Relaxed structures: Pd2Ag7

In Pd2Ag7, one Ag atom in 21 (13-fold site) was replaced by Li, Cd or In. All runs used one cell of 27 atoms, in which the atoms and the lattice relaxed.

Pd2Ag7 (P-62m), relaxed in HSE06:
{"group": "P-62m", "cell": {"a": 7.909, "c": 2.861}, "sites": [["Ag", "1b", 0, 0, 0.5], ["Ag", "3f", 0, 0.6906, 0], ["Ag", "3g", 0, 0.3631, 0.5], ["Pd", "2c", "1/3", "2/3", 0]]}

Li substituting for Ag (13-fold site) in Pd2Ag7 (P-62m), 1 in 21, relaxed in r2SCAN:
{"group": "Amm2", "cell": {"a": 8.477, "b": 13.601, "c": 7.862}, "sites": [["Ag", "2a", 0, 0, 0.9971], ["Ag", "2b", 0.5, 0, 0.3089], ["Ag", "4c", 0.1663, 0, 0.309], ["Ag", "4c", 0.3297, 0, 0.6377], ["Ag", "4c", 0.3327, 0, 0.9989], ["Ag", "4d", 0, 0.1811, 0.182], ["Ag", "4e", 0.5, 0.1549, 0.8466], ["Ag", "8f", 0.1665, 0.1549, 0.8457], ["Ag", "8f", 0.3333, 0.1813, 0.1823], ["Li", "2a", 0, 0, 0.6251], ["Pd", "4e", 0.5, 0.1659, 0.502], ["Pd", "8f", 0.1661, 0.1656, 0.5012]]}

Li substituting for Ag (13-fold site) in Pd2Ag7 (P-62m), 1 in 21, relaxed in PBEsol:
{"group": "Amm2", "cell": {"a": 8.364, "b": 13.47, "c": 7.779}, "sites": [["Ag", "2a", 0, 0, 0.3089], ["Ag", "2b", 0.5, 0, 0.9974], ["Ag", "4c", 0.1672, 0, 0.999], ["Ag", "4c", 0.1703, 0, 0.6382], ["Ag", "4c", 0.3337, 0, 0.309], ["Ag", "4d", 0, 0.1548, 0.8466], ["Ag", "4e", 0.5, 0.1808, 0.1816], ["Ag", "8f", 0.1667, 0.181, 0.1819], ["Ag", "8f", 0.3334, 0.1548, 0.8457], ["Li", "2b", 0.5, 0, 0.6277], ["Pd", "4d", 0, 0.1659, 0.5019], ["Pd", "8f", 0.3338, 0.1659, 0.5008]]}

Li substituting for Ag (13-fold site) in Pd2Ag7 (P-62m), 1 in 21, relaxed in HSE06:
{"group": "Amm2", "cell": {"a": 8.557, "b": 13.677, "c": 7.909}, "sites": [["Ag", "2a", 0, 0, 0.3094], ["Ag", "2b", 0.5, 0, 0.9964], ["Ag", "4c", 0.1672, 0, 0.9989], ["Ag", "4c", 0.1701, 0, 0.6376], ["Ag", "4c", 0.3335, 0, 0.3084], ["Ag", "4d", 0, 0.155, 0.8465], ["Ag", "4e", 0.5, 0.1813, 0.1822], ["Ag", "8f", 0.1667, 0.1815, 0.1826], ["Ag", "8f", 0.3333, 0.1554, 0.846], ["Li", "2b", 0.5, 0, 0.6226], ["Pd", "4d", 0, 0.1659, 0.5022], ["Pd", "8f", 0.3338, 0.1654, 0.5014]]}

Cd substituting for Ag (13-fold site) in Pd2Ag7 (P-62m), 1 in 21, relaxed in r2SCAN:
{"group": "Amm2", "cell": {"a": 8.549, "b": 13.587, "c": 7.879}, "sites": [["Ag", "2a", 0, 0, 0.9989], ["Ag", "2b", 0.5, 0, 0.3078], ["Ag", "4c", 0.1685, 0, 0.3043], ["Ag", "4c", 0.334, 0, 0.9983], ["Ag", "4c", 0.3355, 0, 0.6367], ["Ag", "4d", 0, 0.1819, 0.183], ["Ag", "4e", 0.5, 0.1545, 0.8444], ["Ag", "8f", 0.1673, 0.1559, 0.8487], ["Ag", "8f", 0.3335, 0.1816, 0.1818], ["Cd", "2a", 0, 0, 0.6301], ["Pd", "4e", 0.5, 0.1669, 0.4994], ["Pd", "8f", 0.1673, 0.1649, 0.5023]]}

Cd substituting for Ag (13-fold site) in Pd2Ag7 (P-62m), 1 in 21, relaxed in PBEsol:
{"group": "Amm2", "cell": {"a": 8.441, "b": 13.451, "c": 7.792}, "sites": [["Ag", "2a", 0, 0, 0.9995], ["Ag", "2b", 0.5, 0, 0.3076], ["Ag", "4c", 0.1683, 0, 0.3048], ["Ag", "4c", 0.334, 0, 0.9985], ["Ag", "4c", 0.3353, 0, 0.6371], ["Ag", "4d", 0, 0.1817, 0.1827], ["Ag", "4e", 0.5, 0.1544, 0.8446], ["Ag", "8f", 0.1673, 0.1555, 0.8484], ["Ag", "8f", 0.3335, 0.1814, 0.1815], ["Cd", "2a", 0, 0, 0.632], ["Pd", "4e", 0.5, 0.1669, 0.4995], ["Pd", "8f", 0.1674, 0.1653, 0.5018]]}

Cd substituting for Ag (13-fold site) in Pd2Ag7 (P-62m), 1 in 21, relaxed in HSE06:
{"group": "Amm2", "cell": {"a": 8.634, "b": 13.652, "c": 7.926}, "sites": [["Ag", "2a", 0, 0, 0.9987], ["Ag", "2b", 0.5, 0, 0.308], ["Ag", "4c", 0.1687, 0, 0.3042], ["Ag", "4c", 0.3341, 0, 0.9983], ["Ag", "4c", 0.3356, 0, 0.6361], ["Ag", "4d", 0, 0.1821, 0.1834], ["Ag", "4e", 0.5, 0.1546, 0.8441], ["Ag", "8f", 0.1673, 0.1561, 0.8487], ["Ag", "8f", 0.3335, 0.1818, 0.1821], ["Cd", "2a", 0, 0, 0.6284], ["Pd", "4e", 0.5, 0.167, 0.4993], ["Pd", "8f", 0.167, 0.1646, 0.5027]]}

In substituting for Ag (13-fold site) in Pd2Ag7 (P-62m), 1 in 21, relaxed in r2SCAN:
{"group": "Amm2", "cell": {"a": 8.572, "b": 13.531, "c": 7.915}, "sites": [["Ag", "2a", 0, 0, 0.9952], ["Ag", "2b", 0.5, 0, 0.3069], ["Ag", "4c", 0.1697, 0, 0.2989], ["Ag", "4c", 0.3348, 0, 0.9972], ["Ag", "4c", 0.3373, 0, 0.6369], ["Ag", "4d", 0, 0.182, 0.184], ["Ag", "4e", 0.5, 0.1543, 0.8429], ["Ag", "8f", 0.168, 0.1574, 0.8518], ["Ag", "8f", 0.3336, 0.1818, 0.1824], ["In", "2a", 0, 0, 0.6233], ["Pd", "4e", 0.5, 0.1673, 0.4988], ["Pd", "8f", 0.1673, 0.1625, 0.5051]]}

In substituting for Ag (13-fold site) in Pd2Ag7 (P-62m), 1 in 21, relaxed in PBEsol:
{"group": "Amm2", "cell": {"a": 8.463, "b": 13.413, "c": 7.816}, "sites": [["Ag", "2a", 0, 0, 0.3068], ["Ag", "2b", 0.5, 0, 0.9964], ["Ag", "4c", 0.1631, 0, 0.6372], ["Ag", "4c", 0.1654, 0, 0.9974], ["Ag", "4c", 0.3307, 0, 0.3], ["Ag", "4d", 0, 0.1543, 0.8435], ["Ag", "4e", 0.5, 0.1818, 0.1837], ["Ag", "8f", 0.1664, 0.1816, 0.1819], ["Ag", "8f", 0.3321, 0.1569, 0.8512], ["In", "2b", 0.5, 0, 0.6262], ["Pd", "4d", 0, 0.1672, 0.4989], ["Pd", "8f", 0.3324, 0.1633, 0.5042]]}

In substituting for Ag (13-fold site) in Pd2Ag7 (P-62m), 1 in 21, relaxed in HSE06:
{"group": "Amm2", "cell": {"a": 8.65, "b": 13.578, "c": 7.973}, "sites": [["Ag", "2a", 0, 0, 0.3071], ["Ag", "2b", 0.5, 0, 0.9946], ["Ag", "4c", 0.1627, 0, 0.6367], ["Ag", "4c", 0.1651, 0, 0.9974], ["Ag", "4c", 0.3301, 0, 0.2986], ["Ag", "4d", 0, 0.1544, 0.8426], ["Ag", "4e", 0.5, 0.1821, 0.1843], ["Ag", "8f", 0.1663, 0.182, 0.1828], ["Ag", "8f", 0.332, 0.1575, 0.8516], ["In", "2b", 0.5, 0, 0.6204], ["Pd", "4d", 0, 0.1673, 0.4989], ["Pd", "8f", 0.3334, 0.1619, 0.5058]]}
